Monoclinic LaY2Tl3S3TeSe2 from first principles

LaY2Tl3S3TeSe2 was built from LaTlSSe (R3m) by replacing 33.3% of the Se by Te in an ordered pattern, then replacing 66.7% of the La by Y in an ordered pattern.

Our DFT code relaxed the cell in r2SCAN, with our DFT code's soft PAW datasets, plane waves to 500 eV, Gaussian smearing of 0.02 eV. A copy was also relaxed with the hybrid HSE06 (VASP) and PBEsol (our DFT code).

Computing times, on virtual CPUs of a shared AMD EPYC server
Method | k-points | One run
r2SCAN (our DFT code) | 4×4×4 | 1.9 min on 1 CPU
PBEsol (our DFT code) | 4×4×4 | 74 s on 1 CPU
HSE06 (VASP) | 2×2×2 | not given
One run is the wall time to compute the 12-atom cell from scratch, at fixed geometry with those k-points, plus any analysis of its bands, orbitals and charges, which differs between methods. Semilocal runs correct the energies, forces and stresses of HSE06 (VASP) for a coarse k-mesh, and a single run's time leaves them out.

Spin-orbit coupling is left out of the properties listed below, though the crystal holds Te and Tl. The formation energy's elemental references include the S8 molecule. The HSE06 k-mesh is coarse, which can put its gap about 0.05 eV off.

The crystal is monoclinic (Cm). Its primitive cell in extended XYZ format, in Å:
12
Lattice="7.3025 0 -0.017 -3.6512 6.3447 0.0085 -2.4671 0 7.7354" pbc="T T T"
S -3.59 6.278 5.351
S 0.061 4.297 5.342
S 3.498 2.115 5.302
Te 1.265 2.115 2.023
Se 1.175 6.289 2.284
Se -2.476 4.286 2.292
Y 2.448 4.281 3.945
Y -1.203 6.294 3.954
La -1.273 2.115 4.026
Tl 3.534 6.217 0.036
Tl -0.117 4.357 0.045
Tl 1.366 2.115 7.708

At 0 K, r2SCAN finds no imaginary vibration at the zone centre. Its r2SCAN energy of mixing from La3Tl3S3TeSe2 and Y3Tl3S3TeSe2 in the Cm structure is +6 meV/atom.

Property | Method and value
Band gap (eV) | r2SCAN gives 1.80, HSE06 gives 2.09, PBEsol gives 1.26
Formation energy (eV/atom) | r2SCAN gives −1.628, HSE06 gives −1.565, PBEsol gives −1.381
Volume per atom (Å³) | r2SCAN gives 29.84, HSE06 gives 29.90, PBEsol gives 28.38
Mean static permittivity | r2SCAN gives 22.1, PBEsol gives 22.7

In r2SCAN the gap is indirect.